Crystal record: Zn3SeTe2 (Cm)

The starting structure is that of ZnTe (P6_3mc), with 1/3 of the Te replaced by Se in one ordered arrangement.

How was it computed?
The geometry is from PBEsol (VASP, 450 eV cutoff) under symmetry constraints. Values from the machine-learned potential PET-OMat-S+D3(BJ) follow a separate relaxation.

Computing times, on virtual CPUs of a shared server
Method | k-points | One run
PBEsol (VASP) | 6×6×3 | not given
r2SCAN (GPAW) | 6×6×3 | 26 min on 8 CPUs
PET-OMat-S+D3(BJ) | n/a | under 1 s on 1 CPU
One run is the wall time to compute the 12-atom cell from scratch, at fixed geometry with those k-points, plus any analysis of its bands, orbitals and charges, which differs between methods.

Where are the atoms?
data_Zn3SeTe2
_symmetry_space_group_name_H-M 'Cm'
_symmetry_Int_Tables_number 8
_cell_length_a 15.551
_cell_length_b 4.189
_cell_length_c 9.98
_cell_angle_alpha 90
_cell_angle_beta 105.81
_cell_angle_gamma 90
loop_
_atom_site_label
_atom_site_fract_x
_atom_site_fract_y
_atom_site_fract_z
Zn1 0.4508 0 0.8841
Zn2 0.0505 0 0.6169
Zn3 0.7838 0 0.5481
Zn4 0.3893 0 0.291
Zn5 0.1106 0 0.2248
Zn6 0.7162 0 0.933
Se1 0.5677 0 0.7595
Se2 0.905 0 0.4337
Te1 0.1804 0 0.4915
Te2 0.5113 0 0.1549
Te3 0.2352 0 0.0962
Te4 0.8491 0 0.8164

What is known of its stability?
At 0 K, PBEsol finds no imaginary vibration at the zone centre.

What does the calculation predict?
Formation energy (eV/atom): PBEsol gives −0.463, PET-OMat-S+D3(BJ) gives −0.455
Bulk modulus (GPa): PBEsol gives 54, PET-OMat-S+D3(BJ) gives 52
Shear modulus (GPa): PBEsol gives 25, PET-OMat-S+D3(BJ) gives 22